Relaxed structures: Y3Sc4N7

In Y3Sc4N7, one Y atom in 9 (site 1 of 2) was replaced by Ti, Sr or Zr. All runs used one cell of 42 atoms, in which the atoms and the lattice relaxed.

Y3Sc4N7 (R-3m), relaxed in r2SCAN+D3(BJ):
{"group": "R-3m", "cell": {"a": 3.293, "c": 56.457}, "sites": [["N", "3b", 0, 0, 0.5], ["N", "6c", 0, 0, 0.0765], ["N", "6c", 0, 0, 0.2117], ["N", "6c", 0, 0, 0.3588], ["Sc", "6c", 0, 0, 0.1441], ["Sc", "6c", 0, 0, 0.4324], ["Y", "3a", 0, 0, 0], ["Y", "6c", 0, 0, 0.2823]]}

Ti substituting for Y (site 1 of 2) in Y3Sc4N7 (R-3m), 1 in 9, relaxed in r2SCAN:
42
Lattice="0 5.6852 0.0028 -4.9225 2.8426 0.0014 0 -1.8857 18.736" pbc="T T T"
Y -4.919 2.846 0.049
Y -1.644 2.846 0.049
Y -3.282 5.682 0.052
N -3.282 2.019 1.553
N -4.808 4.674 1.56
N -1.755 4.674 1.56
Ti -3.282 3.788 2.836
Y -1.64 0.948 2.884
Y 0 3.791 2.886
N -4.806 2.911 4.182
N -1.757 2.91 4.182
N -3.282 5.568 4.193
Sc -3.282 1.933 5.52
Sc -4.887 4.72 5.525
Sc -1.676 4.72 5.525
N -1.641 0.952 6.755
N -3.282 3.796 6.767
N 0 3.794 6.756
Sc -0.008 -0.001 8.073
Sc -1.633 2.841 8.075
Sc -3.282 5.697 8.077
N -3.282 1.9 9.329
N 0 1.9 9.33
N -1.641 4.743 9.331
Sc -1.64 0.952 10.629
Sc -3.282 3.795 10.626
Sc -0.001 3.795 10.63
N -4.922 2.849 11.901
N -1.641 2.849 11.901
N -3.282 5.691 11.903
Sc -3.282 1.902 13.18
Sc 0 1.902 13.18
Sc -1.641 4.745 13.181
N -1.642 0.955 14.471
N -3.282 3.795 14.474
N -4.921 6.64 14.474
Y -0.001 0.009 15.898
Y -1.64 2.851 15.9
Y -3.282 5.694 15.901
N -3.282 1.901 17.381
N -4.921 4.745 17.38
N -1.642 4.745 17.38

Ti substituting for Y (site 1 of 2) in Y3Sc4N7 (R-3m), 1 in 9, relaxed in PBEsol (doubtful: it relaxed to a cell whose proportions differ from the given one's by over 8%):
42
Lattice="0 5.6426 0.0032 -4.8856 2.8213 0.0016 0 -1.8705 18.5971" pbc="T T T"
Y -4.884 2.824 0.05
Y -1.63 2.824 0.05
Y -3.257 5.642 0.054
N -3.257 2.002 1.543
N -4.773 4.639 1.551
N -1.742 4.639 1.551
Ti -3.257 3.763 2.823
Y -1.628 0.942 2.864
Y 0 3.763 2.865
N -4.773 2.887 4.156
N -1.741 2.887 4.156
N -3.257 5.525 4.163
Sc -3.257 1.915 5.481
Sc -4.856 4.688 5.486
Sc -1.658 4.688 5.486
N -1.629 0.945 6.707
N -3.257 3.767 6.718
N 0 3.766 6.708
Sc -0.006 0 8.014
Sc -1.623 2.822 8.016
Sc -3.257 5.653 8.018
N -3.257 1.887 9.26
N -4.885 4.708 9.262
N -1.629 4.708 9.262
Sc -1.628 0.946 10.549
Sc -3.257 3.767 10.547
Sc -0.001 3.767 10.55
N -4.885 2.828 11.811
N -1.629 2.828 11.811
N -3.257 5.649 11.813
Sc -3.257 1.888 13.08
Sc -0.001 1.888 13.08
Sc -1.628 4.71 13.082
N -1.63 0.949 14.359
N -3.257 3.768 14.362
N -4.884 6.591 14.362
Y -0.001 0.009 15.779
Y -1.628 2.831 15.78
Y -3.257 5.653 15.782
N -4.884 4.711 17.249
N -1.63 4.711 17.249
N -3.257 1.888 17.253

Ti substituting for Y (site 1 of 2) in Y3Sc4N7 (R-3m), 1 in 9, relaxed in r2SCAN+D3(BJ):
42
Lattice="0 5.6632 0.0028 -4.9035 2.8316 0.0014 0 -1.8786 18.6664" pbc="T T T"
Y -4.901 2.834 0.05
Y -1.637 2.834 0.05
Y -3.269 5.662 0.053
N -3.269 2.01 1.548
N -4.789 4.656 1.556
N -1.749 4.656 1.556
Ti -3.269 3.776 2.831
Y -1.634 0.945 2.876
Y 0 3.777 2.877
N -4.789 2.899 4.171
N -1.749 2.899 4.171
N -3.269 5.545 4.18
Sc -3.269 1.923 5.502
Sc -4.872 4.704 5.506
Sc -1.666 4.704 5.506
N -1.634 0.948 6.731
N -3.269 3.781 6.745
N 0 3.78 6.732
Sc -0.007 0 8.044
Sc -1.628 2.831 8.045
Sc -3.269 5.674 8.047
N -3.269 1.893 9.295
N 0 1.893 9.295
N -1.635 4.725 9.296
Sc -1.634 0.949 10.588
Sc -3.269 3.78 10.586
Sc -0.001 3.78 10.589
N -4.903 2.838 11.854
N -1.635 2.838 11.854
N -3.269 5.669 11.856
Sc -3.269 1.894 13.128
Sc 0 1.894 13.128
Sc -1.634 4.726 13.13
N -1.636 0.951 14.413
N -3.269 3.78 14.416
N -4.902 6.614 14.416
Y -0.001 0.008 15.837
Y -1.634 2.84 15.839
Y -3.269 5.672 15.84
N -3.269 1.894 17.316
N -4.902 4.727 17.314
N -1.636 4.727 17.314

Sr substituting for Y (site 1 of 2) in Y3Sc4N7 (R-3m), 1 in 9, relaxed in r2SCAN:
42
Lattice="0 5.7403 0 -4.9724 2.8701 0 0 -1.9134 18.9758" pbc="T T T"
N -3.315 1.824 1.373
N -0.078 1.959 1.373
N -1.579 4.829 1.373
Y -1.658 0.957 2.89
Sr -3.315 3.827 2.913
Y 0 3.827 2.89
N -0.086 -0.049 4.44
N -1.571 2.821 4.44
N -3.315 5.84 4.44
Sc -3.315 1.905 5.649
Sc -0.008 1.919 5.649
Sc -1.649 4.789 5.649
N -1.657 0.957 6.994
N -3.315 3.827 6.97
N 0 3.827 6.994
Sc -0.001 0 8.212
Sc -1.656 2.87 8.212
Sc -3.315 5.742 8.212
N -3.315 1.915 9.517
N -4.971 4.783 9.517
N -1.659 4.783 9.517
Sc -1.657 0.957 10.775
Sc -3.315 3.827 10.773
Sc 0 3.827 10.775
N -0.001 0 12.049
N -1.657 2.87 12.049
N -3.315 5.74 12.049
Sc -3.315 1.913 13.335
Sc 0 1.913 13.334
Sc -1.657 4.783 13.334
N -1.658 0.957 14.593
N -3.315 3.826 14.593
N 0 3.827 14.593
Y -0.002 0 16.063
Y -1.656 2.87 16.063
Y -3.315 5.738 16.063
N -3.315 1.913 17.469
N 0 1.913 17.469
N -1.657 4.784 17.469
Y -4.967 0.959 18.961
Y -1.663 0.96 18.961
Y -3.315 3.82 18.961

Sr substituting for Y (site 1 of 2) in Y3Sc4N7 (R-3m), 1 in 9, relaxed in PBEsol (doubtful: it relaxed to a cell whose proportions differ from the given one's by over 8%):
42
Lattice="0 5.6967 0.0001 -4.9347 2.8483 0 0 -1.8987 18.834" pbc="T T T"
N -3.29 1.811 1.365
N -0.077 1.944 1.365
N -1.568 4.792 1.365
Y -1.645 0.95 2.872
Sr -3.29 3.798 2.893
Y 0 3.798 2.872
N -0.083 -0.047 4.411
N -1.562 2.801 4.411
N -3.29 5.793 4.41
Sc -3.29 1.894 5.611
Sc -0.005 1.903 5.612
Sc -1.639 4.751 5.612
N -1.645 0.95 6.942
N -3.29 3.798 6.918
N 0 3.798 6.942
Sc -0.002 0 8.153
Sc -1.643 2.848 8.153
Sc -3.29 5.7 8.153
N -3.29 1.901 9.446
N -4.933 4.746 9.446
N -1.646 4.746 9.446
Sc -1.645 0.949 10.694
Sc -3.29 3.798 10.692
Sc 0 3.798 10.694
N -0.001 0 11.959
N -1.644 2.848 11.959
N -3.29 5.697 11.959
Sc -3.29 1.898 13.231
Sc 0 1.898 13.23
Sc -1.645 4.747 13.23
N -1.645 0.95 14.481
N -3.29 3.797 14.481
N 0 3.798 14.481
Y -0.002 0 15.938
Y -1.643 2.849 15.938
Y -3.29 5.694 15.938
N -3.29 1.899 17.338
N 0 1.899 17.339
N -1.645 4.748 17.339
Y -4.929 0.953 18.816
Y -1.651 0.953 18.816
Y -3.29 3.79 18.816

Sr substituting for Y (site 1 of 2) in Y3Sc4N7 (R-3m), 1 in 9, relaxed in r2SCAN+D3(BJ):
42
Lattice="0 5.7181 0 -4.9532 2.8591 0 0 -1.9059 18.907" pbc="T T T"
N -3.302 1.817 1.37
N -0.077 1.951 1.37
N -1.574 4.81 1.37
Y -1.651 0.953 2.883
Sr -3.302 3.812 2.905
Y 0 3.812 2.883
N -0.084 -0.048 4.427
N -1.567 2.811 4.427
N -3.302 5.816 4.428
Sc -3.302 1.9 5.632
Sc -0.006 1.911 5.632
Sc -1.645 4.77 5.632
N -3.302 3.812 6.946
N -1.651 0.953 6.97
N 0 3.812 6.97
Sc -0.001 0 8.184
Sc -1.65 2.859 8.184
Sc -3.302 5.72 8.184
N -3.302 1.908 9.482
N -4.952 4.764 9.482
N -1.653 4.764 9.482
Sc -1.651 0.953 10.735
Sc -3.302 3.812 10.733
Sc 0 3.812 10.735
N -0.001 -0.001 12.004
N -1.651 2.858 12.004
N -3.302 5.718 12.004
Sc -3.302 1.906 13.283
Sc 0 1.906 13.282
Sc -1.651 4.765 13.282
N -1.651 0.953 14.537
N -3.302 3.811 14.537
N 0 3.812 14.537
Y -0.002 0 16.002
Y -1.65 2.859 16.002
Y -3.302 5.716 16.002
N -3.302 1.906 17.404
N 0 1.906 17.405
N -1.651 4.765 17.405
Y -4.947 0.956 18.892
Y -1.657 0.956 18.892
Y -3.302 3.805 18.892

Zr substituting for Y (site 1 of 2) in Y3Sc4N7 (R-3m), 1 in 9, relaxed in r2SCAN:
42
Lattice="0 5.7076 0.0031 -4.9411 2.8538 0.0016 0 -1.8922 18.8022" pbc="T T T"
Y -0.001 0.001 0.011
Y -1.646 2.855 0.012
Y -3.294 5.708 0.015
N -3.294 1.981 1.515
N -4.87 4.719 1.519
N -1.718 4.719 1.519
Y -1.647 0.953 2.885
Zr -3.294 3.806 2.87
Y 0 3.806 2.887
N -4.867 2.898 4.239
N -1.721 2.898 4.239
N -3.294 5.632 4.243
Sc -3.294 1.92 5.577
Sc -4.926 4.749 5.581
Sc -1.663 4.749 5.581
N -1.647 0.956 6.804
N -3.294 3.811 6.817
N 0 3.81 6.805
Sc -0.003 0.001 8.124
Sc -1.644 2.855 8.126
Sc -3.294 5.713 8.128
N -3.294 1.909 9.376
N 0 1.908 9.376
N -1.648 4.762 9.378
Sc -1.646 0.956 10.673
Sc -3.294 3.81 10.674
Sc -0.001 3.81 10.675
N -4.94 2.861 11.944
N -1.648 2.861 11.944
N -3.294 5.714 11.946
Sc -3.294 1.909 13.221
Sc -0.001 1.909 13.221
Sc -1.646 4.763 13.223
N -1.648 0.96 14.511
N -3.294 3.812 14.514
N -4.94 6.668 14.514
Y -0.001 0.009 15.934
Y -1.646 2.863 15.936
Y -3.294 5.717 15.937
N -3.294 1.911 17.415
N -4.94 4.766 17.415
N -1.649 4.766 17.415

Zr substituting for Y (site 1 of 2) in Y3Sc4N7 (R-3m), 1 in 9, relaxed in PBEsol (doubtful: it relaxed to a cell whose proportions differ from the given one's by over 8%):
42
Lattice="0 5.6644 0.0032 -4.9043 2.8322 0.0016 0 -1.8776 18.6615" pbc="T T T"
Y -0.002 0.001 0.013
Y -1.633 2.833 0.015
Y -3.27 5.667 0.017
N -3.27 1.962 1.504
N -4.835 4.683 1.508
N -1.704 4.683 1.508
Y -1.634 0.945 2.866
Zr -3.27 3.778 2.854
Y -0.001 3.778 2.868
N -4.833 2.874 4.214
N -1.706 2.874 4.214
N -3.27 5.591 4.217
Sc -3.27 1.903 5.538
Sc -4.892 4.715 5.541
Sc -1.647 4.715 5.541
N -1.636 0.948 6.756
N -3.27 3.782 6.768
N -4.903 6.613 6.759
Sc -0.002 0.002 8.064
Sc -1.633 2.835 8.066
Sc -3.27 5.669 8.068
N -3.27 1.894 9.305
N -4.903 4.726 9.307
N -1.636 4.726 9.307
Sc -1.634 0.949 10.593
Sc -3.27 3.782 10.594
Sc -0.001 3.782 10.594
N -4.903 2.839 11.852
N -1.636 2.839 11.852
N -3.27 5.671 11.853
Sc -3.27 1.896 13.12
Sc -0.001 1.896 13.12
Sc -1.634 4.728 13.122
N -1.636 0.953 14.396
N -3.27 3.783 14.399
N -4.903 6.617 14.399
Y -0.001 0.01 15.813
Y -1.634 2.842 15.815
Y -3.27 5.675 15.817
N -3.27 1.896 17.283
N -4.902 4.73 17.281
N -1.637 4.73 17.281

Zr substituting for Y (site 1 of 2) in Y3Sc4N7 (R-3m), 1 in 9, relaxed in r2SCAN+D3(BJ):
42
Lattice="0 5.6856 0.0029 -4.9224 2.8428 0.0015 0 -1.8855 18.7326" pbc="T T T"
Y -0.001 0.001 0.012
Y -1.64 2.844 0.013
Y -3.282 5.687 0.015
N -3.282 1.971 1.511
N -4.853 4.7 1.515
N -1.711 4.7 1.515
Y -1.64 0.949 2.877
Zr -3.282 3.791 2.863
Y -0.001 3.792 2.879
N -4.85 2.886 4.228
N -1.713 2.886 4.228
N -3.282 5.611 4.232
Sc -3.282 1.911 5.56
Sc -4.909 4.731 5.563
Sc -1.654 4.731 5.563
N -1.641 0.952 6.781
N -3.282 3.796 6.794
N -4.922 6.637 6.784
Sc -0.002 0.002 8.095
Sc -1.639 2.844 8.097
Sc -3.282 5.69 8.098
N -3.282 1.901 9.341
N 0 1.901 9.341
N -1.641 4.743 9.343
Sc -1.64 0.952 10.633
Sc -3.282 3.795 10.634
Sc -0.001 3.795 10.634
N -4.921 2.849 11.897
N -1.642 2.849 11.897
N -3.282 5.692 11.898
Sc -3.282 1.902 13.169
Sc -0.001 1.902 13.169
Sc -1.64 4.745 13.171
N -1.642 0.956 14.452
N -3.282 3.796 14.455
N -4.921 6.641 14.455
Y -0.001 0.009 15.873
Y -1.64 2.851 15.874
Y -3.282 5.695 15.876
N -3.282 1.903 17.349
N -4.921 4.747 17.348
N -1.642 4.747 17.348
